Relaxed structures: Ca4BiTe2Br

In Ca4BiTe2Br, one Bi atom in 5 was replaced by P or As. All runs used one cell of 40 atoms, in which the atoms and the lattice relaxed.

Ca4BiTe2Br (I4/mmm), relaxed in B3LYP+SOC:
{"group": "I4/mmm", "cell": {"a": 6.407, "c": 13.139}, "sites": [["Bi", "2a", 0, 0, 0], ["Br", "2b", 0, 0, 0.5], ["Ca", "4c", 0, 0.5, 0], ["Ca", "4e", 0, 0, 0.2364], ["Te", "4d", 0, 0.5, 0.25]]}

P substituting for Bi in Ca4BiTe2Br (I4/mmm), 1 in 5, relaxed in HSE06:
{"group": "I4/m", "cell": {"a": 14.083, "c": 12.884}, "sites": [["Bi", "8h", 0.1043, 0.3014, 0.5], ["Br", "2b", 0, 0, 0.5], ["Br", "8h", 0.0999, 0.2972, 0], ["Ca", "4c", 0, 0.5, 0], ["Ca", "4e", 0, 0, 0.2198], ["Ca", "8h", 0.0943, 0.8105, 0], ["Ca", "8h", 0.0966, 0.8027, 0.5], ["Ca", "16i", 0.1012, 0.3003, 0.2605], ["P", "2a", 0, 0, 0], ["Te", "4d", 0, 0.5, 0.25], ["Te", "16i", 0.0986, 0.8015, 0.2484]]}

P substituting for Bi in Ca4BiTe2Br (I4/mmm), 1 in 5, relaxed in PBEsol:
{"group": "I4/m", "cell": {"a": 13.906, "c": 12.631}, "sites": [["Bi", "8h", 0.105, 0.3015, 0.5], ["Br", "2b", 0, 0, 0.5], ["Br", "8h", 0.1002, 0.2978, 0], ["Ca", "4c", 0, 0.5, 0], ["Ca", "4e", 0, 0, 0.2231], ["Ca", "8h", 0.094, 0.811, 0], ["Ca", "8h", 0.0963, 0.8023, 0.5], ["Ca", "16i", 0.1012, 0.3003, 0.2573], ["P", "2a", 0, 0, 0], ["Te", "4d", 0, 0.5, 0.25], ["Te", "16i", 0.0985, 0.8014, 0.2488]]}

P substituting for Bi in Ca4BiTe2Br (I4/mmm), 1 in 5, relaxed in r2SCAN:
{"group": "I4/m", "cell": {"a": 14.076, "c": 12.846}, "sites": [["Bi", "8h", 0.1041, 0.3013, 0.5], ["Br", "2b", 0, 0, 0.5], ["Br", "8h", 0.1, 0.2975, 0], ["Ca", "4c", 0, 0.5, 0], ["Ca", "4e", 0, 0, 0.2206], ["Ca", "8h", 0.0944, 0.8103, 0], ["Ca", "8h", 0.0968, 0.8025, 0.5], ["Ca", "16i", 0.1011, 0.3003, 0.26], ["P", "2a", 0, 0, 0], ["Te", "4d", 0, 0.5, 0.25], ["Te", "16i", 0.0986, 0.8014, 0.2485]]}

P substituting for Bi in Ca4BiTe2Br (I4/mmm), 1 in 5, relaxed in B3LYP+SOC:
{"group": "I4/m", "cell": {"a": 14.223, "c": 13.132}, "sites": [["Bi", "8h", 0.1033, 0.3011, 0.5], ["Br", "2b", 0, 0, 0.5], ["Br", "8h", 0.0996, 0.2967, 0], ["Ca", "4c", 0, 0.5, 0], ["Ca", "4e", 0, 0, 0.2157], ["Ca", "8h", 0.0947, 0.8101, 0], ["Ca", "8h", 0.0971, 0.803, 0.5], ["Ca", "16i", 0.101, 0.3003, 0.2645], ["P", "2a", 0, 0, 0], ["Te", "4d", 0, 0.5, 0.25], ["Te", "16i", 0.0987, 0.8015, 0.248]]}

As substituting for Bi in Ca4BiTe2Br (I4/mmm), 1 in 5, relaxed in HSE06:
{"group": "I4/m", "cell": {"a": 14.106, "c": 12.886}, "sites": [["As", "2a", 0, 0, 0], ["Bi", "8h", 0.1033, 0.3011, 0.5], ["Br", "2b", 0, 0, 0.5], ["Br", "8h", 0.1, 0.2979, 0], ["Ca", "4c", 0, 0.5, 0], ["Ca", "4e", 0, 0, 0.2248], ["Ca", "8h", 0.0956, 0.808, 0], ["Ca", "8h", 0.0973, 0.8021, 0.5], ["Ca", "16i", 0.1009, 0.3003, 0.2603], ["Te", "4d", 0, 0.5, 0.25], ["Te", "16i", 0.0989, 0.8011, 0.2488]]}

As substituting for Bi in Ca4BiTe2Br (I4/mmm), 1 in 5, relaxed in PBEsol:
{"group": "I4/m", "cell": {"a": 13.928, "c": 12.634}, "sites": [["As", "2a", 0, 0, 0], ["Bi", "8h", 0.104, 0.3012, 0.5], ["Br", "2b", 0, 0, 0.5], ["Br", "8h", 0.1002, 0.2983, 0], ["Ca", "4c", 0, 0.5, 0], ["Ca", "4e", 0, 0, 0.2278], ["Ca", "8h", 0.0954, 0.8085, 0], ["Ca", "8h", 0.0971, 0.8018, 0.5], ["Ca", "16i", 0.1009, 0.3003, 0.2571], ["Te", "4d", 0, 0.5, 0.25], ["Te", "16i", 0.0989, 0.801, 0.2491]]}

As substituting for Bi in Ca4BiTe2Br (I4/mmm), 1 in 5, relaxed in r2SCAN:
{"group": "I4/m", "cell": {"a": 14.097, "c": 12.849}, "sites": [["As", "2a", 0, 0, 0], ["Bi", "8h", 0.1033, 0.3011, 0.5], ["Br", "2b", 0, 0, 0.5], ["Br", "8h", 0.1, 0.298, 0], ["Ca", "4c", 0, 0.5, 0], ["Ca", "4e", 0, 0, 0.2252], ["Ca", "8h", 0.0957, 0.808, 0], ["Ca", "8h", 0.0974, 0.802, 0.5], ["Ca", "16i", 0.1009, 0.3003, 0.2598], ["Te", "4d", 0, 0.5, 0.25], ["Te", "16i", 0.0989, 0.8011, 0.2489]]}

As substituting for Bi in Ca4BiTe2Br (I4/mmm), 1 in 5, relaxed in B3LYP+SOC:
{"group": "I4/m", "cell": {"a": 14.246, "c": 13.133}, "sites": [["As", "2a", 0, 0, 0], ["Bi", "8h", 0.1026, 0.3009, 0.5], ["Br", "2b", 0, 0, 0.5], ["Br", "8h", 0.0998, 0.2975, 0], ["Ca", "4c", 0, 0.5, 0], ["Ca", "4e", 0, 0, 0.2207], ["Ca", "8h", 0.0959, 0.8077, 0], ["Ca", "8h", 0.0977, 0.8023, 0.5], ["Ca", "16i", 0.1008, 0.3002, 0.2643], ["Te", "4d", 0, 0.5, 0.25], ["Te", "16i", 0.099, 0.8011, 0.2485]]}
